Crystal record: C6H8P2O4 (P21/c)

C6H8P2O4 was built from C6H8N2O4 (P21/c) by replacing N by P.

Method
Structure relaxed by r2SCAN+D3(BJ) in our DFT code. Also run on that structure: the hybrid M06-SX (VASP). Relaxed separately: the hybrid HSE06+D3(BJ) (our DFT code) and rVV10 (our DFT code).

Computing times, on virtual CPUs of a shared Intel Xeon server
Method | k-points | One run
r2SCAN+D3(BJ) (our DFT code) | 9×5×2 | 3.7 min on 2 CPUs
rVV10 (our DFT code) | 9×5×2 | 3.4 min on 2 CPUs
r2SCAN+D4 (our DFT code) | 9×5×2 | 3.2 min on 2 CPUs
M06-SX (VASP) | 5×3×1 | not given
HSE06+D3(BJ) (our DFT code) | 9×5×2 | 3.5 min on 12 CPUs
One run is the wall time to compute the 40-atom cell from scratch, at fixed geometry with those k-points, plus any analysis of its bands, orbitals and charges, which differs between methods.

The formation energy's elemental references include diamond-cubic C and orthorhombic P. HSE06+D3(BJ) (our DFT code): In tests on layered crystals, this functional made a layer's own lattice about 1% too small, and put the layers about 3% too close. M06-SX is a screened hybrid meta-GGA of the Minnesota family, meant for both molecules and solids.

Structure
data_C6H8P2O4
_symmetry_space_group_name_H-M 'P21/c'
_symmetry_Int_Tables_number 14
_cell_length_a 3.854
_cell_length_b 7.243
_cell_length_c 16.92
_cell_angle_alpha 90
_cell_angle_beta 99.63
_cell_angle_gamma 90
loop_
_atom_site_label
_atom_site_fract_x
_atom_site_fract_y
_atom_site_fract_z
H1 0.6397 0.4393 0.1022
H2 0.4493 0.0391 0.241
H3 0.084 0.7526 0.1146
H4 0.1181 0.5487 0.3542
C1 0.6573 0.4549 0.2148
C2 0.0486 0.8545 0.067
C3 0.0681 0.5272 0.4148
P1 0.8526 0.2185 0.0239
O1 0.46 0.0156 0.3587
O2 0.1453 0.8256 0.2687

Properties
Property | r2SCAN+D3(BJ) | HSE06+D3(BJ) | rVV10 | M06-SX
Band gap (eV) | 2.40 | 3.05 | 2.00 | 3.20
Formation energy (eV/atom) | −0.377 | −0.346 | −0.408 | n/a
Volume per atom (Å³) | 11.64 | 12.18 | 11.68 | n/a

In r2SCAN+D3(BJ) the gap is indirect; the valence edge is mainly P p and C p; the conduction edge is mainly P p and C p.